GdGaAl3 (I4mm)

This crystal was built from LaGaAl3 (I4mm) by replacing La by Gd.

Method
Our DFT code relaxed the cell in PBEsol, with our DFT code's soft PAW datasets, plane waves to 420 eV, Gaussian smearing of 0.1 eV. A copy was also relaxed with the hybrid HSE06 (our DFT code), LDA+U (VASP; U = 6 eV on Gd f) and the machine-learned potential SevenNet-l3i5.

Computing times, on virtual CPUs of a shared AMD EPYC server
Method | k-points | One run
PBEsol (our DFT code) | 9×9×9 | 74 s on 1 CPU
LDA+U (VASP) | 9×9×9 | not given
r2SCAN (our DFT code) | 9×9×9 | 87 s on 1 CPU
HSE03 (our DFT code) | 7×7×7 | 2.6 min on 6 CPUs
HSE06 (our DFT code) | 7×7×7 | 3 min on 6 CPUs
SevenNet-l3i5 | n/a | under 1 s on 1 CPU
One run is the wall time to compute the 5-atom cell from scratch, at fixed geometry with those k-points, plus any analysis of its bands, orbitals and charges, which differs between methods.

PBEsol: This metal's shear constants change too much with the k-mesh or smearing to give. PBEsol: Without U the 4f levels lie too near the Fermi level. HSE06: An open 4f shell can settle in one of several states, which need not be the lowest. LDA+U: An open 4f shell can settle in one of several states. HSE06 tends to make a metal's bands too wide and its moments too large, so a GGA is often nearer to measurement. The density of states is a broadened average over interpolated bands, and can be 20% or more from the value at the Fermi level itself. The spins were started parallel, and another order may lie lower.

Structure
Tetragonal, I4mm (No. 107), with a = 4.131 Å, c = 11.244 Å
Al 2a (0, 0, 0.6100), 4b (0, 1/2, 0.2526)
Ga 2a (0, 0, 0.3926)
Gd 2a (0, 0, 0.9989)

Properties
Property | Method and value
Formation energy (eV/atom) | PBEsol gives −0.361, HSE06 gives −0.361, SevenNet-l3i5 gives −0.383
Spin moment per atom (μB) | PBEsol gives 1.38, HSE06 gives 1.44, LDA+U gives 1.43
Volume per atom (Å³) | PBEsol gives 19.18, HSE06 gives 19.66, LDA+U gives 18.71, SevenNet-l3i5 gives 19.66
Bulk modulus (GPa) | PBEsol gives 77, HSE06 gives 77
Density of states at E_F (states/eV per atom) | PBEsol gives 0.55, HSE06 gives 0.42, LDA+U gives 0.43
Highest phonon at Γ (cm⁻¹) | PBEsol gives 372, HSE06 gives 372, SevenNet-l3i5 gives 375

It has no band gap in PBEsol. It has none in HSE03 or HSE06 either.

Stability
At 0 K, PBEsol finds no imaginary vibration at the zone centre, though SevenNet-l3i5 finds it unstable against strain.